Relaxed structures from a DFT study of Li on Ga's site in ZnInGaO4 (R3m)

They can include metastable forms and reference structures, such as a clean host or a free molecule. Learned potentials proposed many of the starting structures, and made any amorphous part.

A periodic cell (24 Ga, 25 In, 1 Li, 100 O and 25 Zn atoms, charge -2), relaxed in r2SCAN:
175
Lattice="-8.2766 -4.7785 8.5883 0 9.557 8.5883 -8.2766 4.7785 -8.5883" pbc="T T T"
Zn -8.274 4.778 -8.581
O -8.273 4.777 -6.084
Ga -9.926 3.823 -6.038
Ga -6.62 3.823 -6.038
Ga -8.274 6.686 -6.037
O -9.918 3.83 -4.09
O -6.634 3.83 -4.091
O -8.276 6.674 -4.09
In -13.24 1.913 -3.035
In -9.925 1.913 -3.02
In -6.626 1.913 -3.02
In -3.312 1.913 -3.035
In -11.582 4.782 -3.021
In -4.97 4.782 -3.021
In -9.932 7.64 -3.02
In -6.62 7.64 -3.021
In -8.276 10.51 -3.035
In -8.275 4.778 -2.916
O -8.276 2.83 -1.956
O -11.597 2.861 -1.979
O -4.955 2.862 -1.979
O -9.964 5.752 -1.957
O -6.588 5.753 -1.957
O -8.276 8.613 -1.978
Zn -11.587 2.865 -0.005
Zn -4.962 2.866 -0.003
Zn -8.273 8.602 -0.004
Zn -8.276 2.89 0.085
Zn -9.91 5.722 0.083
Zn -6.639 5.723 0.081
O -8.274 4.779 0.356
O -9.965 1.884 0.533
O -6.584 1.884 0.532
O -11.626 4.762 0.533
O -4.924 4.763 0.533
O -9.936 7.688 0.533
O -6.612 7.687 0.533
O -13.253 1.903 0.558
O -3.295 1.903 0.558
O -8.274 10.527 0.558
Ga -11.582 -0.959 2.528
Ga -8.273 -0.951 2.526
Ga -4.964 -0.958 2.528
O -13.239 -0.002 2.513
O -9.934 -0.014 2.509
O -6.613 -0.014 2.51
O -3.308 -0.002 2.514
Ga -13.225 1.918 2.53
Ga -9.902 1.921 2.517
Ga -6.647 1.922 2.515
Ga -3.322 1.919 2.53
O -8.274 2.781 2.463
O -14.895 2.866 2.515
O -11.578 2.868 2.506
O -4.969 2.87 2.503
O -1.652 2.866 2.514
Ga -14.895 4.779 2.528
Ga -11.561 4.795 2.515
Li -8.273 4.78 2.512
Ga -4.987 4.797 2.516
Ga -1.652 4.779 2.529
O -13.253 5.734 2.51
O -3.294 5.735 2.51
O -10.003 5.776 2.468
O -6.546 5.776 2.469
Ga -13.233 7.641 2.526
Ga -9.932 7.615 2.515
Ga -6.613 7.616 2.518
Ga -3.312 7.641 2.526
O -11.592 8.611 2.51
O -8.272 8.594 2.505
O -4.954 8.611 2.51
Ga -11.585 10.51 2.528
Ga -8.273 10.495 2.53
Ga -4.96 10.511 2.528
O -9.929 11.467 2.514
O -6.617 11.467 2.513
O -11.59 -0.958 4.482
O -8.276 -0.96 4.483
O -4.961 -0.958 4.482
O -13.24 1.912 4.477
O -9.95 1.894 4.484
O -6.601 1.897 4.482
O -3.312 1.912 4.477
O -14.901 4.776 4.482
O -11.61 4.768 4.482
O -8.274 4.776 4.542
O -4.942 4.768 4.482
O -1.651 4.775 4.482
O -13.246 7.648 4.482
O -3.306 7.648 4.483
O -9.934 7.671 4.482
O -6.615 7.672 4.484
O -11.586 10.517 4.482
O -8.276 10.511 4.477
O -4.965 10.517 4.482
In -6.62 0.009 5.549
In -11.583 2.868 5.55
In -8.277 2.893 5.491
In -13.234 5.73 5.55
In -9.907 5.72 5.484
In -6.644 5.721 5.488
In -3.317 5.729 5.549
In -11.579 8.597 5.549
In -8.275 -2.867 5.557
In -9.932 0.008 5.551
In -4.969 2.869 5.55
In -14.896 8.601 5.557
In -8.275 8.596 5.55
In -4.973 8.598 5.551
In -1.655 8.6 5.557
O -9.927 -1.913 6.616
O -6.624 -1.911 6.616
O -11.583 0.951 6.615
O -8.276 0.969 6.601
O -4.969 0.951 6.615
O -13.244 3.828 6.614
O -9.952 3.812 6.62
O -6.601 3.811 6.621
O -3.308 3.827 6.615
O -14.896 6.693 6.616
O -11.573 6.682 6.599
O -8.277 6.712 6.62
O -4.977 6.683 6.601
O -1.656 6.692 6.616
O -13.244 9.554 6.616
O -9.937 9.556 6.614
O -6.615 9.556 6.615
O -3.307 9.554 6.616
Zn -9.926 -1.911 8.589
Zn -6.622 -1.91 8.588
Zn -11.579 0.957 8.583
Zn -8.274 0.969 8.564
Zn -4.97 0.957 8.582
Zn -13.235 3.826 8.583
Zn -9.928 3.824 8.567
Zn -6.62 3.823 8.568
Zn -3.313 3.826 8.582
Zn -14.892 6.691 8.588
Zn -11.572 6.682 8.562
Zn -8.274 6.687 8.566
Zn -4.976 6.682 8.564
Zn -1.655 6.691 8.589
Zn -13.24 9.553 8.588
Zn -9.93 9.55 8.583
Zn -6.617 9.55 8.583
Zn -3.308 9.553 8.589
O -9.914 0 9.144
O -6.635 0 9.144
O -11.578 2.87 9.149
O -4.969 2.87 9.148
O -13.231 5.747 9.144
O -3.316 5.747 9.144
O -11.592 8.587 9.144
O -8.274 8.593 9.149
O -4.956 8.587 9.144
O -8.274 -2.869 9.156
O -8.274 2.872 9.153
O -9.925 5.731 9.153
O -6.623 5.731 9.153
O -14.896 8.601 9.156
O -1.651 8.601 9.156
O -8.273 0.959 11.107
Ga -8.273 2.868 11.116
O -9.928 3.822 11.108
O -6.618 3.821 11.106
Ga -9.926 5.732 11.116
Ga -6.62 5.732 11.116
O -11.579 6.686 11.108
O -8.273 6.688 11.108
O -4.966 6.686 11.107
O -8.275 2.868 13.072
O -9.929 5.733 13.073
O -6.622 5.733 13.072
O -8.276 4.778 15.21

A periodic cell (25 Ga, 25 In, 100 O and 25 Zn atoms), relaxed in r2SCAN:
175
Lattice="-8.2766 -4.7785 8.5883 0 9.557 8.5883 -8.2766 4.7785 -8.5883" pbc="T T T"
Ga -9.931 3.822 -6.065
Ga -6.62 3.822 -6.066
O -8.275 4.778 -6.081
Ga -8.275 6.69 -6.065
O -9.933 3.823 -4.113
O -6.622 3.823 -4.114
O -8.278 6.69 -4.113
In -13.244 1.911 -3.041
In -9.933 1.911 -3.04
In -6.622 1.912 -3.04
In -3.311 1.912 -3.041
In -11.588 4.778 -3.039
In -8.278 4.779 -3.039
In -4.966 4.779 -3.04
In -9.933 7.646 -3.039
In -6.622 7.647 -3.04
In -8.277 10.513 -3.041
O -11.59 2.867 -1.978
O -8.278 2.867 -1.979
O -4.966 2.867 -1.979
O -9.933 5.735 -1.978
O -6.622 5.735 -1.979
O -8.277 8.603 -1.979
Zn -11.588 2.867 -0.01
Zn -8.277 2.867 -0.01
Zn -4.966 2.867 -0.01
Zn -9.932 5.734 -0.01
Zn -6.621 5.734 -0.01
Zn -8.277 8.602 -0.01
O -13.243 1.911 0.553
O -9.932 1.911 0.554
O -6.621 1.911 0.554
O -3.31 1.911 0.554
O -11.588 4.779 0.554
O -8.277 4.779 0.554
O -4.965 4.779 0.554
O -9.933 7.646 0.554
O -6.621 7.646 0.554
O -8.277 10.513 0.554
Ga -11.586 -0.956 2.523
Ga -8.276 -0.956 2.523
Ga -4.965 -0.956 2.523
O -13.241 0 2.507
O -9.931 0 2.507
O -6.62 -0.001 2.507
O -3.309 -0.001 2.507
Ga -13.241 1.911 2.523
Ga -9.931 1.911 2.523
Ga -6.62 1.911 2.524
Ga -3.31 1.911 2.523
O -14.896 2.867 2.507
O -11.585 2.867 2.507
O -8.275 2.867 2.507
O -4.965 2.867 2.507
O -1.654 2.866 2.507
Ga -14.896 4.778 2.523
Ga -11.586 4.778 2.523
Ga -8.275 4.778 2.524
Ga -4.965 4.778 2.524
Ga -1.654 4.778 2.523
O -13.241 5.734 2.507
O -9.93 5.733 2.507
O -6.62 5.733 2.507
O -3.309 5.734 2.507
Ga -13.241 7.645 2.523
Ga -9.931 7.645 2.523
Ga -6.62 7.645 2.523
Ga -3.309 7.645 2.523
O -11.586 8.6 2.507
O -8.275 8.6 2.507
O -4.965 8.6 2.506
Ga -11.586 10.512 2.523
Ga -8.276 10.512 2.523
Ga -4.965 10.512 2.523
O -9.931 11.467 2.507
O -6.62 11.468 2.507
O -11.588 -0.955 4.475
O -8.277 -0.956 4.475
O -4.967 -0.956 4.475
O -13.244 1.912 4.475
O -9.933 1.911 4.475
O -6.622 1.911 4.476
O -3.311 1.911 4.475
O -14.899 4.779 4.475
O -11.589 4.779 4.475
O -8.277 4.779 4.476
O -4.966 4.779 4.476
O -1.656 4.779 4.475
O -13.244 7.646 4.475
O -9.933 7.646 4.475
O -6.622 7.646 4.475
O -3.311 7.646 4.475
O -11.588 10.513 4.475
O -8.278 10.513 4.475
O -4.967 10.513 4.475
In -8.277 -2.867 5.548
In -9.933 0 5.548
In -6.622 0 5.549
In -11.588 2.868 5.549
In -8.277 2.867 5.549
In -4.967 2.867 5.549
In -13.244 5.735 5.548
In -9.933 5.735 5.549
In -6.622 5.735 5.549
In -3.311 5.735 5.549
In -14.899 8.602 5.547
In -11.589 8.602 5.548
In -8.278 8.602 5.549
In -4.966 8.602 5.548
In -1.656 8.602 5.548
O -9.932 -1.912 6.61
O -6.622 -1.912 6.61
O -11.588 0.956 6.61
O -8.277 0.955 6.61
O -4.967 0.955 6.611
O -13.244 3.824 6.61
O -9.933 3.823 6.611
O -6.622 3.823 6.611
O -3.311 3.824 6.611
O -14.899 6.691 6.609
O -11.589 6.691 6.61
O -8.278 6.69 6.611
O -4.966 6.691 6.61
O -1.655 6.691 6.61
O -13.245 9.557 6.609
O -9.934 9.557 6.61
O -6.622 9.557 6.61
O -3.31 9.557 6.609
Zn -9.932 -1.912 8.578
Zn -6.622 -1.911 8.578
Zn -11.586 0.956 8.579
Zn -8.277 0.956 8.579
Zn -4.967 0.956 8.579
Zn -13.242 3.823 8.579
Zn -9.931 3.823 8.579
Zn -6.622 3.823 8.579
Zn -3.312 3.823 8.579
Zn -14.898 6.69 8.578
Zn -11.587 6.69 8.579
Zn -8.277 6.689 8.579
Zn -4.966 6.69 8.579
Zn -1.655 6.69 8.578
Zn -13.243 9.557 8.578
Zn -9.932 9.556 8.579
Zn -6.621 9.556 8.579
Zn -3.31 9.557 8.578
O -8.277 -2.867 9.142
O -9.931 -0.001 9.143
O -6.622 0 9.142
O -11.586 2.868 9.143
O -8.277 2.867 9.143
O -4.967 2.868 9.143
O -13.243 5.735 9.142
O -9.932 5.734 9.143
O -6.621 5.734 9.143
O -3.311 5.735 9.142
O -14.898 8.602 9.141
O -11.588 8.602 9.142
O -8.277 8.6 9.143
O -4.965 8.601 9.143
O -1.655 8.601 9.142
O -8.275 0.955 11.095
Ga -8.275 2.866 11.111
O -9.93 3.822 11.095
O -6.62 3.822 11.095
Ga -9.931 5.734 11.111
Ga -6.62 5.734 11.111
O -11.586 6.689 11.094
O -8.275 6.689 11.095
O -4.964 6.689 11.095
O -8.277 2.868 13.063
O -9.932 5.734 13.063
O -6.622 5.734 13.063
O -8.277 4.779 15.197
Zn -8.277 4.779 17.166

A periodic cell (24 Ga, 25 In, 1 Li, 100 O and 25 Zn atoms, charge +2), relaxed in r2SCAN:
175
Lattice="-8.2766 -4.7785 8.5883 0 9.557 8.5883 -8.2766 4.7785 -8.5883" pbc="T T T"
Ga -9.918 3.817 -6.062
Ga -6.616 3.832 -6.064
O -8.271 4.772 -6.056
Ga -8.26 6.673 -6.055
O -9.935 3.834 -4.099
O -6.613 3.831 -4.105
O -8.283 6.682 -4.086
In -9.95 1.901 -3.085
In -6.604 1.904 -3.085
In -8.282 4.772 -3.054
In -4.95 4.773 -3.068
In -6.62 7.65 -3.061
In -13.248 1.909 -3.042
In -3.297 1.911 -3.013
In -11.576 4.769 -2.983
In -9.919 7.627 -2.968
In -8.275 10.507 -3.022
O -11.578 2.846 -1.973
O -8.268 2.835 -2.037
O -4.973 2.879 -1.953
O -6.61 5.724 -1.992
O -9.888 5.702 -1.869
O -8.247 8.587 -1.936
Zn -8.257 2.563 -0.163
Zn -6.521 5.731 -0.105
Zn -4.936 2.817 0.001
Zn -11.623 2.853 -0.018
Zn -8.285 8.615 0.019
Zn -4.966 8.594 0.016
Zn -10.057 5.778 0.117
O -8.117 4.522 0.5
O -11.675 4.738 0.526
O -9.943 7.708 0.526
O -13.259 1.892 0.559
O -9.919 1.916 0.593
O -6.598 1.864 0.582
O -3.279 1.895 0.554
O -8.259 10.528 0.554
O -5 4.798 0.687
O -6.64 7.482 0.733
O -7.584 4.27 1.82
O -10.069 5.798 2.334
Ga -11.594 -0.951 2.53
Ga -8.283 -0.951 2.534
Ga -4.952 -0.981 2.537
O -13.241 0.002 2.533
O -9.946 0.01 2.51
O -6.606 -0.027 2.527
O -3.296 -0.035 2.501
Ga -3.23 1.842 2.539
Ga -13.263 1.906 2.524
Ga -10.027 1.906 2.511
Ga -6.546 1.86 2.539
O -4.881 2.77 2.519
O -1.627 2.847 2.515
O -14.902 2.861 2.537
O -11.628 2.885 2.501
O -8.179 3.046 2.477
Ga -4.756 4.631 2.549
Ga -1.592 4.747 2.547
Ga -14.904 4.769 2.531
Ga -11.639 4.805 2.525
O -13.28 5.737 2.526
O -3.231 5.712 2.545
Ga -13.25 7.644 2.536
Ga -9.979 7.649 2.53
Ga -3.304 7.637 2.543
O -11.608 8.615 2.517
O -8.332 8.661 2.495
O -4.946 8.657 2.519
Ga -11.6 10.511 2.521
Ga -8.293 10.563 2.518
Ga -4.953 10.562 2.527
O -9.946 11.476 2.522
O -6.619 11.481 2.537
Ga -6.644 7.882 2.573
Li -8.793 4.827 3.085
O -9.858 1.965 4.41
O -5.09 4.819 4.367
O -6.636 7.53 4.392
O -11.574 -0.957 4.484
O -8.283 -0.951 4.472
O -4.948 -0.953 4.484
O -13.226 1.914 4.487
O -6.651 1.929 4.453
O -3.271 1.89 4.509
O -1.643 4.742 4.503
O -14.905 4.773 4.49
O -11.571 4.782 4.495
O -13.246 7.64 4.482
O -9.931 7.621 4.487
O -3.327 7.634 4.473
O -11.598 10.509 4.47
O -8.271 10.498 4.47
O -4.95 10.513 4.485
O -8.285 4.813 4.731
In -8.277 -2.872 5.549
In -9.919 0.008 5.537
In -6.621 -0.007 5.535
In -4.968 2.845 5.53
In -3.309 5.73 5.524
In -14.902 8.601 5.542
In -11.597 8.601 5.542
In -4.957 8.593 5.545
In -11.589 2.878 5.556
In -8.267 2.892 5.64
In -13.25 5.729 5.553
In -8.304 8.602 5.551
In -1.648 8.599 5.556
In -9.946 5.745 5.681
In -6.654 5.72 5.685
O -9.923 -1.904 6.608
O -6.626 -1.908 6.602
O -11.576 0.955 6.612
O -8.28 0.959 6.607
O -4.981 0.954 6.597
O -13.268 3.804 6.65
O -3.351 3.84 6.578
O -14.901 6.691 6.606
O -11.614 6.699 6.638
O -4.967 6.679 6.595
O -1.668 6.682 6.602
O -6.617 9.53 6.577
O -3.312 9.545 6.608
O -13.249 9.556 6.603
O -9.943 9.573 6.619
O -9.985 3.779 6.678
O -6.551 3.784 6.659
O -8.274 6.774 6.685
Zn -9.901 -1.93 8.571
Zn -6.623 -1.92 8.567
Zn -8.282 0.944 8.582
Zn -11.543 0.95 8.579
Zn -5.018 0.958 8.565
Zn -9.95 3.806 8.636
Zn -6.618 3.806 8.627
Zn -3.343 3.844 8.565
Zn -14.895 6.71 8.561
Zn -11.603 6.687 8.601
Zn -8.287 6.7 8.642
Zn -4.964 6.678 8.587
Zn -1.654 6.69 8.569
Zn -9.957 9.522 8.581
Zn -6.598 9.488 8.558
Zn -3.289 9.534 8.576
Zn -13.255 9.552 8.562
O -6.644 -0.02 9.149
O -6.622 5.732 9.144
O -3.307 5.743 9.139
O -4.95 8.588 9.144
O -1.634 8.594 9.145
O -8.261 -2.884 9.153
O -9.929 -0.024 9.155
O -11.625 2.831 9.183
O -8.285 2.85 9.156
O -4.956 2.853 9.158
O -13.267 5.722 9.15
O -9.949 5.728 9.157
O -14.895 8.601 9.153
O -11.606 8.602 9.152
O -8.28 8.632 9.162
O -8.264 0.952 11.109
Ga -8.277 2.861 11.126
O -9.937 3.817 11.094
O -6.627 3.821 11.091
Ga -9.934 5.731 11.127
Ga -6.629 5.731 11.118
O -11.581 6.705 11.094
O -8.284 6.695 11.083
O -4.973 6.68 11.094
O -8.287 2.86 13.068
O -9.938 5.729 13.068
O -6.63 5.736 13.06
O -8.275 4.777 15.196
Zn -8.267 4.774 17.158

A periodic cell (24 Ga, 25 In, 1 Li, 100 O and 25 Zn atoms, charge -1, atomic moments summing to 0.9 μB), relaxed in r2SCAN:
175
Lattice="-8.2766 -4.7785 8.5883 0 9.557 8.5883 -8.2766 4.7785 -8.5883" pbc="T T T"
Zn -8.278 4.78 -8.578
O -8.276 4.779 -6.069
Ga -9.927 3.827 -6.027
Ga -6.627 3.826 -6.027
Ga -8.277 6.684 -6.026
O -9.917 3.832 -4.069
O -6.64 3.833 -4.069
O -8.277 6.673 -4.069
In -13.245 1.907 -3.038
In -9.93 1.906 -3.015
In -6.625 1.91 -3.01
In -3.307 1.909 -3.035
In -11.592 4.781 -3.016
In -4.966 4.782 -3.012
In -9.937 7.649 -3.016
In -6.616 7.647 -3.016
In -8.274 10.517 -3.038
In -8.279 4.779 -2.905
O -11.602 2.857 -1.98
O -4.953 2.86 -1.976
O -8.275 8.619 -1.98
O -8.281 2.832 -1.919
O -9.967 5.755 -1.926
O -6.594 5.756 -1.921
Zn -3.306 -0.002 0.005
Zn -11.611 2.853 -0.014
Zn -4.957 2.863 -0.008
Zn -1.651 2.865 0.005
Zn -8.275 8.631 -0.014
Zn -8.303 2.87 0.115
Zn -9.953 5.749 0.097
Zn -6.637 5.756 0.111
O -8.292 4.788 0.297
O -9.975 1.879 0.521
O -6.591 1.894 0.528
O -11.632 4.752 0.521
O -4.937 4.762 0.527
O -9.931 7.699 0.521
O -6.615 7.699 0.521
O -13.263 1.897 0.564
O -3.298 1.905 0.566
O -8.274 10.539 0.564
O -8.285 2.801 2.39
O -9.969 5.756 2.361
O -6.568 5.775 2.397
Ga -11.586 -0.959 2.534
Ga -4.965 -0.955 2.532
Ga -8.274 -0.947 2.528
O -13.244 -0.005 2.526
O -9.937 -0.008 2.508
O -6.615 -0.005 2.51
O -3.307 0 2.526
Ga -13.236 1.91 2.535
Ga -9.911 1.916 2.524
Ga -6.646 1.926 2.514
Ga -3.321 1.918 2.536
O -14.899 2.862 2.526
O -11.583 2.859 2.503
O -4.97 2.87 2.518
O -1.653 2.865 2.526
Ga -14.894 4.775 2.532
Ga -11.564 4.781 2.507
Ga -4.991 4.793 2.515
Ga -1.656 4.777 2.533
O -13.243 5.728 2.508
O -3.304 5.731 2.509
Ga -13.228 7.638 2.526
Ga -9.922 7.625 2.508
Ga -6.614 7.625 2.523
Ga -3.317 7.64 2.529
O -11.582 8.606 2.508
O -8.268 8.603 2.502
O -4.962 8.61 2.508
Ga -11.582 10.512 2.532
Ga -8.272 10.509 2.535
Ga -4.963 10.514 2.534
O -9.928 11.473 2.527
O -6.617 11.473 2.526
Li -8.265 4.775 2.569
O -11.589 -0.956 4.487
O -8.278 -0.959 4.481
O -4.967 -0.958 4.484
O -13.245 1.909 4.488
O -9.932 1.909 4.478
O -6.626 1.908 4.474
O -3.307 1.909 4.488
O -14.895 4.779 4.483
O -11.576 4.783 4.462
O -4.964 4.783 4.475
O -1.654 4.781 4.484
O -13.243 7.646 4.478
O -9.93 7.634 4.463
O -6.62 7.649 4.479
O -3.309 7.648 4.481
O -11.586 10.511 4.483
O -8.276 10.516 4.488
O -4.967 10.515 4.487
O -8.275 4.776 4.551
In -6.626 0.007 5.546
In -11.582 2.871 5.544
In -8.273 2.894 5.535
In -4.973 2.871 5.537
In -13.23 5.733 5.542
In -9.903 5.718 5.536
In -6.643 5.718 5.532
In -3.319 5.735 5.547
In -11.58 8.591 5.542
In -8.278 8.594 5.545
In -8.278 -2.865 5.56
In -9.929 0.006 5.553
In -14.895 8.599 5.559
In -4.969 8.596 5.553
In -1.658 8.601 5.56
O -9.929 -1.911 6.622
O -6.624 -1.912 6.618
O -11.578 0.959 6.613
O -8.277 0.964 6.612
O -4.978 0.957 6.609
O -13.231 3.836 6.608
O -9.958 3.806 6.635
O -6.592 3.806 6.636
O -3.318 3.833 6.609
O -14.891 6.692 6.617
O -11.576 6.683 6.605
O -8.276 6.72 6.635
O -4.974 6.686 6.611
O -1.655 6.693 6.619
O -9.937 9.541 6.609
O -6.62 9.548 6.614
O -13.241 9.551 6.617
O -3.309 9.555 6.622
Zn -6.632 -1.915 8.589
Zn -11.58 0.955 8.583
Zn -8.278 0.962 8.578
Zn -4.985 0.957 8.575
Zn -13.226 3.839 8.577
Zn -9.929 3.822 8.588
Zn -6.617 3.821 8.587
Zn -3.321 3.841 8.575
Zn -14.892 6.701 8.588
Zn -11.576 6.683 8.572
Zn -8.274 6.688 8.587
Zn -4.972 6.689 8.577
Zn -1.657 6.702 8.589
Zn -13.249 9.547 8.588
Zn -9.937 9.534 8.577
Zn -6.617 9.551 8.583
O -11.584 2.868 9.15
O -4.961 2.865 9.149
O -13.237 5.749 9.15
O -11.597 8.589 9.15
O -8.275 8.598 9.15
O -8.278 -2.87 9.167
O -9.922 -0.003 9.15
O -6.634 -0.006 9.15
O -8.273 2.868 9.157
O -9.928 5.732 9.158
O -6.62 5.731 9.157
O -3.312 5.749 9.151
O -14.902 8.605 9.167
O -4.958 8.595 9.151
O -1.653 8.606 9.168
O -8.273 0.955 11.106
Ga -8.273 2.866 11.121
O -9.931 3.819 11.105
O -6.613 3.818 11.103
Ga -9.927 5.732 11.122
Ga -6.618 5.732 11.121
O -11.581 6.687 11.109
O -8.272 6.691 11.105
O -4.964 6.688 11.107
O -8.275 2.872 13.073
O -9.927 5.731 13.074
O -6.625 5.731 13.073
O -8.276 4.778 15.213

A periodic cell (24 Ga, 25 In, 1 Li, 100 O and 25 Zn atoms, atomic moments summing to 1.8 μB), relaxed in r2SCAN:
175
Lattice="-8.2766 -4.7785 8.5883 0 9.557 8.5883 -8.2766 4.7785 -8.5883" pbc="T T T"
Zn -8.277 4.78 -8.577
O -8.275 4.777 -6.057
Ga -9.923 3.827 -6.019
Ga -6.627 3.829 -6.02
Ga -8.275 6.68 -6.018
O -9.912 3.834 -4.053
O -6.641 3.837 -4.053
O -8.273 6.666 -4.051
In -13.249 1.906 -3.03
In -9.933 1.904 -3.007
In -6.622 1.904 -3.013
In -3.303 1.904 -3.035
In -11.593 4.778 -3.005
In -4.962 4.779 -3.008
In -9.936 7.651 -3.011
In -6.616 7.65 -3.007
In -8.277 10.522 -3.036
In -8.277 4.776 -2.89
O -11.601 2.856 -1.969
O -4.954 2.856 -1.972
O -8.277 8.621 -1.976
O -8.274 2.822 -1.902
O -9.964 5.756 -1.9
O -6.59 5.753 -1.888
Zn -11.613 2.855 -0.003
Zn -4.939 2.853 -0.012
Zn -8.276 8.642 -0.015
Zn -8.276 2.863 0.116
Zn -9.936 5.755 0.112
Zn -6.621 5.752 0.121
O -8.276 4.786 0.303
O -9.966 1.886 0.524
O -6.584 1.888 0.532
O -11.625 4.755 0.525
O -4.928 4.753 0.529
O -9.932 7.7 0.522
O -6.619 7.697 0.517
O -13.261 1.897 0.572
O -3.294 1.9 0.573
O -8.275 10.541 0.568
O -6.575 5.768 2.336
O -8.279 2.8 2.358
O -9.985 5.77 2.352
Ga -11.588 -0.96 2.538
Ga -8.275 -0.952 2.532
Ga -4.96 -0.96 2.539
O -13.245 -0.007 2.537
O -9.937 -0.006 2.506
O -6.613 -0.008 2.507
O -3.304 -0.006 2.536
Ga -13.244 1.906 2.544
Ga -9.928 1.909 2.527
Ga -6.626 1.909 2.525
Ga -3.307 1.907 2.543
O -14.901 2.861 2.538
O -11.589 2.86 2.505
O -4.962 2.861 2.518
O -1.648 2.861 2.538
Ga -14.896 4.774 2.537
Ga -11.577 4.783 2.516
Li -8.285 4.781 2.527
Ga -4.973 4.78 2.513
Ga -1.651 4.774 2.536
O -13.247 5.729 2.51
O -3.304 5.728 2.508
Ga -13.232 7.639 2.53
Ga -9.931 7.641 2.519
Ga -6.621 7.645 2.517
Ga -3.316 7.639 2.529
O -11.585 8.61 2.509
O -8.274 8.61 2.497
O -4.965 8.61 2.502
Ga -11.583 10.516 2.538
Ga -8.274 10.52 2.54
Ga -4.963 10.517 2.537
O -9.929 11.476 2.535
O -6.618 11.477 2.536
O -11.588 -0.956 4.491
O -8.278 -0.956 4.482
O -4.966 -0.956 4.491
O -13.248 1.906 4.5
O -9.92 1.922 4.469
O -6.637 1.917 4.47
O -3.304 1.906 4.498
O -14.896 4.778 4.49
O -11.574 4.785 4.464
O -8.276 4.771 4.53
O -4.985 4.789 4.461
O -1.658 4.779 4.487
O -13.243 7.646 4.481
O -9.93 7.629 4.465
O -6.626 7.624 4.46
O -3.314 7.647 4.478
O -11.586 10.512 4.49
O -8.277 10.515 4.494
O -4.968 10.509 4.489
In -11.583 2.874 5.546
In -4.974 2.873 5.536
In -13.233 5.736 5.547
In -9.909 5.718 5.543
In -3.322 5.737 5.544
In -11.585 8.592 5.547
In -8.281 8.591 5.542
In -8.279 -2.867 5.564
In -9.926 0.004 5.553
In -6.628 0.003 5.552
In -8.274 2.894 5.557
In -6.646 5.714 5.55
In -14.899 8.601 5.562
In -4.969 8.591 5.553
In -1.658 8.602 5.562
O -9.931 -1.909 6.623
O -6.626 -1.912 6.623
O -11.573 0.961 6.612
O -8.278 0.966 6.615
O -4.984 0.963 6.61
O -13.23 3.836 6.614
O -9.955 3.81 6.638
O -6.594 3.808 6.64
O -3.326 3.837 6.607
O -14.894 6.692 6.619
O -11.575 6.683 6.609
O -8.276 6.712 6.635
O -4.979 6.682 6.612
O -1.662 6.693 6.618
O -13.243 9.55 6.621
O -9.936 9.535 6.612
O -6.622 9.536 6.612
O -3.313 9.551 6.623
Zn -9.92 -1.92 8.594
Zn -6.633 -1.919 8.593
Zn -11.565 0.957 8.58
Zn -8.275 0.955 8.584
Zn -4.987 0.957 8.578
Zn -13.222 3.845 8.583
Zn -9.929 3.821 8.596
Zn -6.617 3.819 8.597
Zn -3.327 3.846 8.574
Zn -14.893 6.709 8.589
Zn -11.579 6.688 8.577
Zn -8.275 6.685 8.595
Zn -4.968 6.688 8.582
Zn -1.657 6.708 8.589
Zn -13.253 9.548 8.591
Zn -9.938 9.533 8.579
Zn -6.614 9.534 8.581
Zn -3.298 9.549 8.593
O -11.586 2.864 9.146
O -8.276 8.599 9.149
O -8.276 -2.873 9.175
O -9.921 -0.01 9.154
O -6.63 -0.01 9.155
O -8.274 2.864 9.155
O -4.959 2.864 9.151
O -9.93 5.733 9.157
O -6.618 5.732 9.156
O -3.308 5.749 9.153
O -13.241 5.754 9.153
O -14.903 8.607 9.174
O -11.597 8.595 9.153
O -4.954 8.596 9.154
O -1.649 8.606 9.174
O -8.274 0.954 11.109
Ga -8.274 2.865 11.123
O -9.933 3.817 11.102
O -6.615 3.818 11.101
Ga -9.928 5.73 11.124
Ga -6.619 5.73 11.124
O -11.582 6.687 11.113
O -8.273 6.69 11.103
O -4.965 6.687 11.108
O -8.278 2.873 13.073
O -9.927 5.731 13.075
O -6.627 5.732 13.075
O -8.278 4.778 15.215
